Relaxed structures: TaW3S4Se4

One point defect at a time was put into TaW3S4Se4: Se-on-S antisite (next to 1 Ta and 2 W); Se vacancy (next to 3 W). The perfect cell has 24 atoms. Its lattice was held, and the atoms relaxed.

A neutral Se-on-S antisite (next to 1 Ta and 2 W) in TaW3S4Se4 (Pmm2), 24-atom cell, relaxed in r2SCAN+D3(BJ) (VASP):
24
Lattice="3.2737 0 5.6746 -3.2737 0 5.6746 0 -12.6753 0" pbc="T T T"
Se 0.002 -7.993 1.936
Se 0.004 -4.631 1.941
W 0 -0.01 1.914
S -0.002 -11.149 3.769
W -0.065 -6.316 3.848
S 0.001 -1.544 3.771
Se 1.637 -8.013 4.71
S -1.637 -7.898 4.726
S 1.637 -4.811 4.704
S -1.637 -4.726 4.728
W -1.637 -0.009 4.673
W 1.637 -0.007 4.673
Se -1.637 -11.023 6.598
Se 1.637 -11.026 6.602
Ta -1.637 -6.31 6.565
Ta 1.637 -6.31 6.61
Se -1.637 -1.667 6.598
Se 1.637 -1.668 6.596
Se -0.002 -7.993 7.61
Se -0.004 -4.631 7.615
W 0 -0.01 7.589
S 0.002 -11.149 9.444
S -0.001 -1.544 9.445
W 0.065 -6.316 9.523

A neutral Se-on-S antisite (next to 1 Ta and 2 W) in TaW3S4Se4 (Pmm2), 24-atom cell, relaxed in rev-vdW-DF2 (VASP):
24
Lattice="3.2734 0 5.6731 -3.2734 0 5.6731 0 -12.6803 0" pbc="T T T"
Se 0.001 -8.029 1.938
Se 0.002 -4.599 1.942
W 0.001 -0.01 1.906
S -0.002 -11.138 3.761
W -0.028 -6.316 3.834
S 0.001 -1.561 3.763
Se 1.637 -8.044 4.725
S -1.637 -7.884 4.728
S 1.637 -4.787 4.721
S -1.637 -4.742 4.729
W -1.637 -0.01 4.665
W 1.637 -0.007 4.665
Se -1.637 -11.005 6.589
Se 1.637 -11.01 6.595
Ta -1.637 -6.312 6.609
Ta 1.637 -6.313 6.627
Se -1.637 -1.691 6.588
Se 1.637 -1.691 6.588
Se -0.001 -8.029 7.611
Se -0.002 -4.599 7.615
W -0.001 -0.01 7.579
S 0.002 -11.138 9.435
S -0.001 -1.561 9.436
W 0.028 -6.316 9.507

A neutral Se vacancy (next to 3 W) in TaW3S4Se4 (Pmm2), 24-atom cell, relaxed in r2SCAN+D3(BJ) (VASP):
23
Lattice="3.2737 0 5.6746 -3.2737 0 5.6746 0 -12.6753 0" pbc="T T T"
Se 0 -7.998 1.944
Se 0.002 -4.645 1.945
W 0.061 -0.015 1.887
S -0.034 -11.171 3.748
S 0.012 -1.542 3.772
W 0 -6.325 3.862
S -1.637 -7.882 4.719
S 1.637 -7.883 4.721
S -1.637 -4.762 4.717
S 1.637 -4.763 4.718
W -1.637 -0.018 4.723
W 1.637 -0.011 4.672
Se -1.637 -11.002 6.589
Se 1.637 -11.047 6.633
Ta -1.637 -6.323 6.578
Ta 1.637 -6.323 6.58
Se 1.637 -1.664 6.59
Se 0 -7.998 7.618
Se -0.002 -4.645 7.619
W -0.061 -0.015 7.562
S 0.034 -11.171 9.422
S -0.012 -1.542 9.447
W 0 -6.325 9.537

A neutral Se vacancy (next to 3 W) in TaW3S4Se4 (Pmm2), 24-atom cell, relaxed in rev-vdW-DF2 (VASP):
23
Lattice="3.2734 0 5.6731 -3.2734 0 5.6731 0 -12.6803 0" pbc="T T T"
Se 0.001 -8.038 1.942
Se 0.002 -4.618 1.943
W 0.065 -0.013 1.88
S -0.036 -11.16 3.743
W -0.001 -6.333 3.846
S 0.012 -1.555 3.768
S -1.637 -7.896 4.724
S 1.637 -7.895 4.725
S -1.637 -4.762 4.721
S 1.637 -4.765 4.722
W -1.637 -0.017 4.726
W 1.637 -0.007 4.668
Se -1.637 -10.975 6.583
Se 1.637 -11.031 6.628
Ta -1.637 -6.329 6.601
Ta 1.637 -6.33 6.605
Se 1.637 -1.683 6.583
Se -0.001 -8.038 7.615
Se -0.002 -4.618 7.616
W -0.065 -0.013 7.553
S 0.036 -11.16 9.416
S -0.012 -1.555 9.442
W 0.001 -6.333 9.519
